Gd3In5O12 (Ia-3d)

Gd3In5O12 was modelled from Gd3Ga5O12 (Ia-3d) by replacing Ga by In.

Structure relaxed by PBEsol in our DFT code. Also run on that structure: the hybrid HSE06 (our DFT code). Relaxed separately: the machine-learned potential PET-OMat-S and r2SCAN (our DFT code).

Computing times, on virtual CPUs of a shared AMD EPYC server
Method | k-points | One run
PBEsol (our DFT code) | 4×4×4 | 4 min on 16 CPUs
r2SCAN (our DFT code) | 4×4×4 | 2 min on 12 CPUs
mTASK (VASP) | 4×4×4 | not given
HSE06 (our DFT code) | 2×2×2 | 2.7 min on 16 CPUs
HSE12s (our DFT code) | 2×2×2 | 3.1 min on 16 CPUs
HSE06 (VASP) | 2×2×2 | not given
PET-OMat-S | n/a | 1.2 s on 1 CPU
One run is the wall time to compute the 80-atom cell from scratch, at fixed geometry with those k-points, plus any analysis of its bands, orbitals and charges, which differs between methods.

PBEsol: Without U the 4f levels lie too near the Fermi level. HSE06: An open 4f shell can settle in one of several states, which need not be the lowest. r2SCAN: Without U the 4f levels lie too near the Fermi level. The spins were started parallel, and another order may lie lower.

Band gap (eV): PBEsol gives 1.79, HSE06 gives 3.38, r2SCAN gives 2.40
Formation energy (eV/atom): PBEsol gives −2.277, r2SCAN gives −2.473
Spin moment per atom (μB): PBEsol gives 1.05, HSE06 gives 1.05, r2SCAN gives 1.05
Volume per atom (Å³): PBEsol gives 13.87, PET-OMat-S gives 14.45, r2SCAN gives 14.02
Bulk modulus (GPa): PBEsol gives 137, PET-OMat-S gives 122, r2SCAN gives 141
Harmonic-mean electron mass (m_e): r2SCAN gives 0.288
Harmonic-mean hole mass (m_e): r2SCAN gives 2.29
Shear modulus (GPa): PBEsol gives 53, PET-OMat-S gives 50, r2SCAN gives 57

In PBEsol the valence edge is mainly O p; the conduction edge is mainly In s and O s.

At 0 K, r2SCAN finds no imaginary vibration at the zone centre.

Cubic, Ia-3d (No. 230), with a = 13.043 Å
O 96h (0.0979, 0.1862, 0.2710)
In 16a (0, 0, 0), 24d (0, 1/4, 0.3750)
Gd 24c (0, 1/4, 0.1250)

Gd has 8 O at 2.44 to 2.47 Å.